Computed properties of Ca2Zn3Al (Cm)

The starting structure is a calculated one from the Alexandria database (agm005668054).

How was it computed?
We optimised the atoms and lattice with plane-wave r2SCAN in our DFT code, keeping the symmetry. For comparison we relaxed it with PBEsol (our DFT code) and the machine-learned potential MACE-MPA-0.

Computing times, on virtual CPUs of a shared AMD EPYC server
Method | k-points | One run
r2SCAN (our DFT code) | 10×10×7 | 2.2 min on 1 CPU
r2SCAN (GPAW) | 10×10×7 | not given
PBEsol (our DFT code) | 10×10×7 | 92 s on 1 CPU
r2SCAN (our DFT code, second run) | 10×10×7 | 79 s on 1 CPU
HSE06 (our DFT code) | 10×10×7 | 82 s on 8 CPUs
MACE-MPA-0 | n/a | under 1 s on 1 CPU
One run is the wall time to compute the 6-atom cell from scratch, at fixed geometry with those k-points, plus any analysis of its bands, orbitals and charges, which differs between methods.

The density of states is a broadened average over interpolated bands, and can be 20% or more from the value at the Fermi level itself.

Where are the atoms?
Monoclinic, Cm (No. 8), with a = 10.517 Å, b = 4.490 Å, c = 7.335 Å, β = 132.9°
Al 2a (0.2864, 0, 0.598)
Ca 2a (0.0001, 0, 0.001), 2a (0.9031, 0, 0.398)
Zn 2a (0.6149, 0, 0.415), 2a (0.6153, 0, 0.806), 2a (0.2880, 0, 0.973)

What does the calculation predict?
Formation energy (eV/atom): r2SCAN gives −0.327, PBEsol gives −0.293, MACE-MPA-0 gives −0.306
Volume per atom (Å³): r2SCAN gives 21.14, PBEsol gives 20.57, MACE-MPA-0 gives 21.61
Bulk modulus (GPa): PBEsol gives 52, MACE-MPA-0 gives 44
Density of states at E_F (states/eV per atom): r2SCAN gives 0.42, PBEsol gives 0.47
Shear modulus (GPa): PBEsol gives 32, MACE-MPA-0 gives 25
Debye temperature from elasticity (K): PBEsol gives 338, MACE-MPA-0 gives 300
Highest phonon at Γ (cm⁻¹): PBEsol gives 275, MACE-MPA-0 gives 226

It has no band gap in r2SCAN. It has none in HSE06 either.

What is known of its stability?
At 0 K, PBEsol finds no imaginary vibration at the zone centre.